Relaxed structures: Pd5Al2

In Pd5Al2, one Pd atom in 20 (12-fold site) was replaced by Ag or Pt. All runs used one cell of 28 atoms, in which the atoms and the lattice relaxed.

Pd5Al2 (C2/c), relaxed in PBEsol (our DFT code):
{"group": "C2/c", "cell": {"a": 8.228, "b": 12.072, "c": 5.457, "beta": 131.51}, "sites": [["Al", "8f", 0.23, 0.3765, 0.2303], ["Pd", "4e", 0, 0.0001, 0.25], ["Pd", "4e", 0, 0.23, 0.75], ["Pd", "4e", 0, 0.2302, 0.25], ["Pd", "8f", 0.1623, 0.4124, 0.6629]]}

Ag substituting for Pd (12-fold site) in Pd5Al2 (C2/c), 1 in 20, relaxed in PBEsol (our DFT code):
28
Lattice="3.1191 6.0151 -2.7249 -3.1191 6.0151 2.7249 6.2269 0 5.4367" pbc="T T T"
Pd 3.123 6.011 -1.345
Al 1.383 4.478 -0.05
Pd 0.984 7.029 0.03
Pd 5.251 5.003 0.055
Pd -0.037 2.758 1.368
Pd 3.115 3.302 1.358
Ag 3.115 6.046 1.358
Pd 3.115 8.808 1.358
Pd 0.006 9.264 1.357
Pd 4.144 1.072 2.704
Al 1.72 1.55 2.673
Al -1.443 4.534 2.731
Pd 7.265 4.941 2.721
Pd 0.979 5.003 2.661
Pd 5.246 7.029 2.685
Pd -1.033 7.087 2.736
Al 7.661 7.481 2.718
Al 4.554 10.549 2.709
Al 4.847 4.478 2.765
Al 1.391 7.565 2.767
Pd 6.228 2.73 4.076
Pd 3.104 3.249 4.083
Pd 3.106 6.011 4.061
Pd 3.148 8.774 4.072
Pd 6.228 9.236 4.076
Pd 5.191 4.941 5.431
Al 4.796 7.481 5.434
Pd 3.109 5.996 6.801

Ag substituting for Pd (12-fold site) in Pd5Al2 (C2/c), 1 in 20, relaxed in r2SCAN (VASP):
28
Lattice="3.1321 6.0631 -2.7444 -3.1321 6.0631 2.7444 6.2485 0 5.4707" pbc="T T T"
Pd 3.142 6.054 -1.351
Al 1.392 4.507 -0.058
Pd 0.971 7.066 0.026
Pd 5.289 5.062 0.079
Pd -0.04 2.782 1.377
Pd 3.126 3.335 1.365
Ag 3.126 6.108 1.365
Pd 3.126 8.897 1.365
Pd 0.007 9.329 1.365
Pd 4.146 1.071 2.713
Al 1.721 1.574 2.687
Al -1.461 4.568 2.748
Pd 7.281 4.99 2.741
Pd 0.964 5.062 2.652
Pd 5.281 7.066 2.704
Al 7.699 7.537 2.735
Al 4.581 10.631 2.727
Al 4.86 4.507 2.789
Pd -1.026 7.135 2.762
Al 1.399 7.637 2.789
Pd 6.25 2.751 4.101
Pd 3.114 3.266 4.11
Pd 3.11 6.054 4.082
Pd 3.161 8.845 4.099
Pd 6.25 9.301 4.101
Pd 5.22 4.99 5.46
Al 4.802 7.537 5.467
Pd 3.118 6.041 6.845

Ag substituting for Pd (12-fold site) in Pd5Al2 (C2/c), 1 in 20, relaxed in HSE06 (our DFT code):
28
Lattice="3.1154 6.071 -2.7545 -3.1154 6.071 2.7545 6.2082 0 5.483" pbc="T T T"
Pd 3.128 6.058 -1.353
Al 1.383 4.506 -0.074
Pd 0.958 7.071 0.018
Pd 5.266 5.071 0.084
Pd -0.044 2.781 1.38
Pd 3.107 3.357 1.367
Ag 3.107 6.124 1.367
Pd 3.107 8.906 1.367
Pd 0.01 9.34 1.368
Pd 4.118 1.08 2.711
Al 1.711 1.586 2.683
Pd 7.234 4.992 2.745
Pd 0.948 5.071 2.651
Pd 5.256 7.071 2.717
Al 7.659 7.543 2.738
Al 4.559 10.646 2.732
Al 4.831 4.506 2.809
Al -1.461 4.575 2.758
Pd -1.019 7.151 2.778
Al 1.387 7.657 2.806
Pd 6.211 2.749 4.109
Pd 3.088 3.269 4.121
Pd 3.086 6.058 4.088
Pd 3.143 8.852 4.11
Pd 6.211 9.316 4.109
Pd 5.188 4.992 5.473
Al 4.763 7.543 5.48
Pd 3.096 6.049 6.863

Pt substituting for Pd (12-fold site) in Pd5Al2 (C2/c), 1 in 20, relaxed in PBEsol (our DFT code):
28
Lattice="3.0738 6.0463 -2.7275 -3.0738 6.0463 2.7275 6.1637 0 5.4731" pbc="T T T"
Pd 3.073 6.05 -1.376
Al 1.426 4.559 0.01
Pd 0.999 7.117 -0.026
Pd 0.016 2.795 1.364
Pd 3.08 3.243 1.371
Pt 3.08 6.034 1.371
Pd 3.08 8.811 1.371
Pd -0.001 9.306 1.363
Al 1.662 1.482 2.734
Al -1.41 4.548 2.723
Al 4.734 4.559 2.731
Pd 7.151 4.995 2.744
Pd -0.989 7.098 2.716
Al 1.424 7.528 2.735
Al 7.58 7.55 2.746
Al 4.496 10.595 2.746
Pd 2.08 11.022 2.683
Pd 4.075 1.052 2.753
Pd 1.006 4.975 2.786
Pd 5.16 7.117 2.767
Pd 6.162 2.79 4.107
Pd 3.087 3.26 4.105
Pd 3.086 6.05 4.117
Pd 3.07 8.841 4.105
Pd 6.162 9.324 4.107
Pd 5.172 4.995 5.471
Al 4.744 7.55 5.468
Pd 3.088 6.051 6.835

Pt substituting for Pd (12-fold site) in Pd5Al2 (C2/c), 1 in 20, relaxed in r2SCAN (VASP):
28
Lattice="3.0726 6.101 -2.7377 -3.0726 6.101 2.7377 6.1912 0 5.5273" pbc="T T T"
Pd 3.077 6.116 -1.382
Al 1.447 4.603 0.025
Pd 0.987 7.174 -0.014
Pd 0.025 2.836 1.373
Pd 3.09 3.248 1.388
Pt 3.09 6.075 1.388
Pd 3.09 8.883 1.388
Pd 0.003 9.395 1.372
Al -1.414 4.587 2.728
Pd -0.963 7.148 2.701
Pd 2.107 11.13 2.675
Pd 4.071 1.047 2.814
Al 1.656 1.489 2.754
Al 4.732 4.603 2.751
Pd 1 5.029 2.84
Pd 7.153 5.055 2.801
Pd 5.193 7.174 2.79
Al 1.451 7.589 2.76
Al 7.614 7.623 2.793
Al 4.521 10.688 2.787
Pd 3.104 3.294 4.142
Pd 3.083 8.937 4.141
Pd 6.185 2.814 4.152
Pd 3.102 6.116 4.158
Pd 6.185 9.399 4.152
Pd 5.218 5.055 5.503
Al 4.757 7.623 5.511
Pd 3.113 6.096 6.89

Pt substituting for Pd (12-fold site) in Pd5Al2 (C2/c), 1 in 20, relaxed in HSE06 (our DFT code):
28
Lattice="3.0414 6.1146 -2.7287 -3.0414 6.1146 2.7287 6.177 0 5.5636" pbc="T T T"
Pd 3.054 6.146 -1.368
Al 1.444 4.616 0.046
Pd 0.974 7.192 0.028
Pd 0.027 2.851 1.376
Pd 3.077 3.246 1.404
Pt 3.077 6.077 1.404
Pd 3.077 8.887 1.404
Pd 0.006 9.438 1.374
Al -1.401 4.601 2.714
Pd -0.937 7.165 2.666
Pd 2.114 11.155 2.666
Al 1.651 1.49 2.752
Al 4.71 4.616 2.762
Pd 5.179 7.192 2.78
Al 1.461 7.605 2.785
Al 7.585 7.634 2.844
Al 4.513 10.716 2.823
Pd 4.049 1.051 2.871
Pd 0.998 5.04 2.871
Pd 7.114 5.062 2.87
Pd 6.165 2.798 4.186
Pd 3.106 3.323 4.163
Pd 3.1 6.146 4.176
Pd 3.085 8.966 4.161
Pd 6.165 9.406 4.186
Pd 5.217 5.062 5.502
Al 4.745 7.634 5.528
Pd 3.124 6.091 6.915
